Crystal record: NaPd3B (P6/mmm)

NaPd3B was modelled from NaPt3B (P6/mmm) by replacing Pt by Pd.

We optimised the atoms and lattice with plane-wave r2SCAN in our DFT code, keeping the symmetry. For comparison we relaxed it with the hybrid HSE06 (our DFT code), PBEsol (our DFT code) and the machine-learned potential PET-OMAD-S.

Computing times, on virtual CPUs of a shared AMD EPYC server
Method | k-points | One run
r2SCAN (our DFT code) | 7×7×6 | 52 s on 1 CPU
r2SCAN (GPAW) | 7×7×6 | not given
PBEsol (our DFT code) | 7×7×6 | 21 s on 1 CPU
r2SCAN+SOC (our DFT code) | 7×7×6 | 42 s on 2 CPUs
mBEEF (VASP) | 7×7×6 | not given
HSE06 (our DFT code) | 7×7×6 | 38 s on 8 CPUs
PET-OMAD-S | n/a | under 1 s on 1 CPU
One run is the wall time to compute the 10-atom cell from scratch, at fixed geometry with those k-points, plus any analysis of its bands, orbitals and charges, which differs between methods.

HSE06 tends to make a metal's bands too wide and its moments too large, so a GGA is often nearer to measurement. The density of states is a broadened average over interpolated bands, and can be 20% or more from the value at the Fermi level itself.

The crystal is hexagonal (P6/mmm). Its primitive cell in fractional coordinates:
a, b, c = 5.56, 5.56, 5.509 Å; α, β, γ = 90°, 90°, 120°
B 0.3333 0.6667 0
B 0.6667 0.3333 0
Na 0 0 0
Na 0 0 0.5
Pd 0.5 0 0.2546
Pd 0.5 0 0.7454
Pd 0.5 0.5 0.2546
Pd 0.5 0.5 0.7454
Pd 0 0.5 0.2546
Pd 0 0.5 0.7454

At 0 K, PBEsol finds an imaginary vibration in a supercell of 80 atoms, which may only come from too few k-points, though HSE06 finds no imaginary vibration at the zone centre.

Property | Method and value
Formation energy (eV/atom) | r2SCAN gives −0.340, HSE06 gives −0.429, PBEsol gives −0.305, PET-OMAD-S gives −0.305
Volume per atom (Å³) | r2SCAN gives 14.75, HSE06 gives 14.79, PBEsol gives 14.48, PET-OMAD-S gives 14.46
Bulk modulus (GPa) | HSE06 gives 116
Density of states at E_F (states/eV per atom) | r2SCAN gives 0.19, HSE06 gives 0.15, PBEsol gives 0.23
Shear modulus (GPa) | HSE06 gives 24
Highest phonon at Γ (cm⁻¹) | HSE06 gives 590, PBEsol gives 609, PET-OMAD-S gives 609

It has no band gap in r2SCAN. It has none in HSE06 either.